Monoclinic MgBiF6 from first principles

MgBiF6 was modelled from CaBiF6 (C2/m) by replacing Ca by Mg.

r2SCAN+D3(BJ): meta-GGA DFT (VASP), gave the structure
rev-vdW-DF2: plane-wave DFT (VASP), relaxed for itself
RPA@r2SCAN: random-phase approximation (VASP), at the r2SCAN+D3(BJ) geometry

Computing times, on virtual CPUs of a shared Intel Xeon server
Method | k-points | One run
r2SCAN+D3(BJ) (VASP) | 8×8×6 | 3.4 min on 6 CPUs
rev-vdW-DF2 (VASP) | 8×8×6 | 3.2 min on 12 CPUs
MS-PBEl (VASP) | 8×8×6 | 9.1 min on 2 CPUs
r2SCAN+D4 (VASP) | 8×8×6 | 7.9 min on 2 CPUs
RPA@r2SCAN (VASP) | n/a | 2.3 h on 16 CPUs
One run is the wall time to compute the 8-atom cell from scratch, at fixed geometry with those k-points, plus any analysis of its bands, orbitals and charges, which differs between methods. The RPA's time for a cell covers about twenty starts of its program, on the primitive cell and several k-meshes, which count as one run.

The RPA's numerical error is about 5 meV per atom in a crystal with a clear gap and 15 in one without, or at times three times that, so it doesn't resolve smaller differences. The density of states is a broadened average over interpolated bands, and can be 20% or more from the value at the Fermi level itself.

The crystal is monoclinic (C2/m). Its primitive cell in POSCAR format:
MgBiF6
1.0
2.6203 -4.0667 -0.0202
2.6203 4.0667 -0.0202
-1.0673 0 5.0528
F Mg Bi
6 1 1
Direct
0.2645 0.2645 0.788
0.7355 0.7355 0.212
0.9408 0.6231 0.7471
0.0592 0.3769 0.2529
0.3769 0.0592 0.2529
0.6231 0.9408 0.7471
0 0 0
0.5 0.5 0.5

Method | Formation energy (eV/atom) | Volume per atom (Å³) | Density of states at E_F (states/eV per atom)
r2SCAN+D3(BJ) | −2.727 | 13.44 | 0.53
rev-vdW-DF2 | −2.620 | 14.10 | 0.54
RPA@r2SCAN | −2.541 | n/a | n/a

It has no band gap in r2SCAN+D3(BJ), and the states at the Fermi level are mainly F p and Bi s. Local-orbital LDA in the program SIESTA disagrees on the volume per atom, giving 12.37 Å³. The hybrid HSE06+D3(BJ) in the program VASP has no result, as it failed a test of convergence.